Relaxed structures: WSSe

A uniaxial stress strained WSSe along [11-20]. Positive strain is tensile. Indices refer to the conventional cell of the ordered crystal (P-3m1). The atoms and the rest of the lattice relaxed, so that the only stress is the imposed one.

WSSe (P-3m1), -1% uniaxial strain along [11-20], relaxed in PBE+D3(BJ) (VASP):
{"group": "C2/m", "cell": {"a": 5.58, "b": 3.184, "c": 12.487, "beta": 90.01}, "sites": [["S", "4i", 0.1657, 0.5, 0.3835], ["Se", "4i", 0.1657, 0.5, 0.1215], ["W", "4i", 0.1668, 0.5, 0.7403]]}

WSSe (P-3m1), +1% uniaxial strain along [11-20], relaxed in PBE+D3(BJ) (VASP):
{"group": "C2/m", "cell": {"a": 5.56, "b": 3.248, "c": 12.452, "beta": 90.0}, "sites": [["S", "4i", 0.1677, 0.5, 0.6169], ["Se", "4i", 0.1677, 0.5, 0.8781], ["W", "4i", 0.1665, 0.5, 0.2597]]}

WSSe (P-3m1), +2% uniaxial strain along [11-20], relaxed in PBE+D3(BJ) (VASP):
{"group": "C2/m", "cell": {"a": 5.548, "b": 3.28, "c": 12.434, "beta": 90.0}, "sites": [["S", "4i", 0.1691, 0.5, 0.3828], ["Se", "4i", 0.169, 0.5, 0.1221], ["W", "4i", 0.1659, 0.5, 0.7403]]}

WSSe (P-3m1), +2% uniaxial strain along [11-20], other dimensions held, relaxed in PBE+D3(BJ) (VASP):
{"group": "C2/m", "cell": {"a": 5.57, "b": 3.28, "c": 12.469, "beta": 90.0}, "sites": [["S", "4i", 0.1687, 0.5, 0.6177], ["Se", "4i", 0.1686, 0.5, 0.8774], ["W", "4i", 0.166, 0.5, 0.2597]]}
